Relaxed structures: CaNi8

One point defect at a time was put into CaNi8: Ni vacancy (next to 2 Ca and 10 Ni); Ni vacancy (next to 1 Ca and 11 Ni); O interstitial. The perfect cell has 27 atoms. Its lattice was held, and the atoms relaxed.

CaNi8 (I4/mmm), spin-polarized, relaxed in r2SCAN:
{"group": "I4/mmm", "cell": {"a": 7.726, "c": 3.621}, "sites": [["Ca", "2a", 0, 0, 0], ["Ni", "8h", 0.1819, 0.1819, 0.5], ["Ni", "8i", 0, 0.3442, 0]]}

CaNi8 (I4/mmm), spin-polarized, relaxed in PBEsol:
{"group": "I4/mmm", "cell": {"a": 7.676, "c": 3.596}, "sites": [["Ca", "2a", 0, 0, 0], ["Ni", "8h", 0.182, 0.182, 0.5], ["Ni", "8i", 0, 0.3438, 0]]}

A neutral Ni vacancy (next to 2 Ca and 10 Ni) in CaNi8 (I4/mmm), 27-atom cell, spin-polarized, relaxed in r2SCAN:
{"group": "Fmm2", "cell": {"a": 10.864, "b": 10.926, "c": 10.926}, "sites": [["Ca", "4a", 0, 0, 0.9996], ["Ca", "8d", 0.1469, 0, 0.483], ["Ni", "4a", 0, 0, 0.6825], ["Ni", "8c", 0, 0.1642, 0.1828], ["Ni", "8c", 0, 0.1683, 0.8242], ["Ni", "8c", 0, 0.2023, 0.5063], ["Ni", "8d", 0.1632, 0, 0.1854], ["Ni", "8d", 0.1677, 0, 0.8179], ["Ni", "16e", 0.1672, 0.1806, 0.3284], ["Ni", "16e", 0.1673, 0.1702, 0.6678], ["Ni", "16e", 0.1738, 0.1742, 0.004]]}

A neutral Ni vacancy (next to 2 Ca and 10 Ni) in CaNi8 (I4/mmm), 27-atom cell, spin-polarized, relaxed in PBEsol:
{"group": "Fmm2", "cell": {"a": 10.787, "b": 10.855, "c": 10.855}, "sites": [["Ca", "4a", 0, 0, 0.9996], ["Ca", "8d", 0.1461, 0, 0.4829], ["Ni", "4a", 0, 0, 0.6824], ["Ni", "8c", 0, 0.1629, 0.1831], ["Ni", "8c", 0, 0.1696, 0.8254], ["Ni", "8c", 0, 0.2016, 0.5081], ["Ni", "8d", 0.1635, 0, 0.1849], ["Ni", "8d", 0.1681, 0, 0.8186], ["Ni", "16e", 0.1667, 0.1698, 0.668], ["Ni", "16e", 0.1682, 0.1791, 0.3279], ["Ni", "16e", 0.1737, 0.174, 0.0025]]}

A neutral Ni vacancy (next to 1 Ca and 11 Ni) in CaNi8 (I4/mmm), 27-atom cell, spin-polarized, relaxed in r2SCAN:
{"group": "Imm2", "cell": {"a": 7.726, "b": 10.864, "c": 7.726}, "sites": [["Ca", "2a", 0, 0, 0.1598], ["Ca", "4d", 0, 0.3072, 0.979], ["Ni", "2a", 0, 0, 0.6236], ["Ni", "4c", 0.1553, 0.5, 0.5036], ["Ni", "4c", 0.1611, 0.5, 0.1398], ["Ni", "4c", 0.1671, 0.5, 0.8136], ["Ni", "4d", 0, 0.3343, 0.635], ["Ni", "4d", 0, 0.3404, 0.3301], ["Ni", "8e", 0.154, 0.163, 0.4938], ["Ni", "8e", 0.1661, 0.1219, 0.8239], ["Ni", "8e", 0.2159, 0.1945, 0.2]]}

A neutral Ni vacancy (next to 1 Ca and 11 Ni) in CaNi8 (I4/mmm), 27-atom cell, spin-polarized, relaxed in PBEsol:
{"group": "Imm2", "cell": {"a": 7.676, "b": 10.787, "c": 7.676}, "sites": [["Ca", "2a", 0, 0, 0.1282], ["Ca", "4d", 0, 0.3294, 0.9833], ["Ni", "2a", 0, 0, 0.6557], ["Ni", "4c", 0.1559, 0.5, 0.4955], ["Ni", "4c", 0.1743, 0.5, 0.1661], ["Ni", "4c", 0.1839, 0.5, 0.8082], ["Ni", "4d", 0, 0.3298, 0.6415], ["Ni", "4d", 0, 0.3326, 0.3349], ["Ni", "8e", 0.1533, 0.1577, 0.49], ["Ni", "8e", 0.1688, 0.1444, 0.8316], ["Ni", "8e", 0.2051, 0.1887, 0.1817]]}

A neutral O interstitial in CaNi8 (I4/mmm), 27-atom cell, spin-polarized, relaxed in r2SCAN:
{"group": "I4/mmm", "cell": {"a": 7.726, "c": 10.864}, "sites": [["Ca", "2b", 0, 0, 0.5], ["Ca", "4e", 0, 0, 0.1934], ["Ni", "8h", 0.1761, 0.1761, 0], ["Ni", "8j", 0, 0.3442, 0.5], ["Ni", "16m", 0.1886, 0.1886, 0.3375], ["Ni", "16n", 0, 0.3459, 0.169], ["O", "2a", 0, 0, 0]]}

A neutral O interstitial in CaNi8 (I4/mmm), 27-atom cell, spin-polarized, relaxed in PBEsol:
{"group": "I4/mmm", "cell": {"a": 7.676, "c": 10.787}, "sites": [["Ca", "2b", 0, 0, 0.5], ["Ca", "4e", 0, 0, 0.1949], ["Ni", "8h", 0.1743, 0.1743, 0], ["Ni", "8j", 0, 0.3442, 0.5], ["Ni", "16m", 0.1887, 0.1887, 0.3379], ["Ni", "16n", 0, 0.3451, 0.1689], ["O", "2a", 0, 0, 0]]}
